Computed properties of Sr2NiReO6 (Fm-3m)

Sr2NiReO6 was derived from Ba2ZnReO6 (Fm-3m) by replacing Ba by Sr, then replacing Zn by Ni.

Method
VASP relaxed the cell in PBE, with PBE PAW potentials (O, Ni, Sr_sv, Re), a 520 eV cutoff, Gaussian smearing of 0.1 eV. That geometry also served for PBEsol (GPAW). A copy was also relaxed with the machine-learned potential SevenNet-l3i5.

Computing times, on virtual CPUs of a shared server
Method | k-points | One run
PBE (VASP) | 6×6×6 | not given
PBEsol (GPAW) | 6×6×6 | 2.6 min on 4 CPUs
SevenNet-l3i5 | n/a | 1.1 s on 1 CPU
One run is the wall time to compute the 10-atom cell from scratch, at fixed geometry with those k-points, plus any analysis of its bands, orbitals and charges, which differs between methods.

A machine-learned potential finds that this structure, once disturbed, distorts and gains at least 9 meV per atom. The last PBE run on this cell left a force of 0.17 eV/Å, so it isn't at rest in the electronic state that this run found. The density of states is a broadened average over interpolated bands, and can be 20% or more from the value at the Fermi level itself. PBE often misses the gap of magnetic compounds like this one. The spins were started parallel, and another order may lie lower.

Structure
Cubic, Fm-3m (No. 225), with a = 7.949 Å
O 24e (0, 0, 0.257)
Ni 4a (0, 0, 0)
Sr 8c (1/4, 1/4, 1/4)
Re 4b (0, 0, 1/2)

Properties
Property | PBE | SevenNet-l3i5 | PBEsol
Formation energy (eV/atom) | −1.949 | n/a | n/a
Spin moment per atom (μB) | 0.04 | n/a | 0.26
Volume per atom (Å³) | 12.56 | 12.62 | n/a
Density of states at E_F (states/eV per atom) | 0.85 | n/a | 0.60

It has no band gap in PBE, and the states at the Fermi level are mainly Ni d, Re d and O p. In Quantum ESPRESSO, PBE converged to another spin state. With 9×9×9 k-points in place of 6×6×6, PBE gives a spin moment per atom of 0.00 μB and a density of states at E_F of 0.92 states/eV per atom.

Stability
At 0 K, SevenNet-l3i5 finds it unstable, with imaginary vibration at the zone centre (down to 117i cm⁻¹).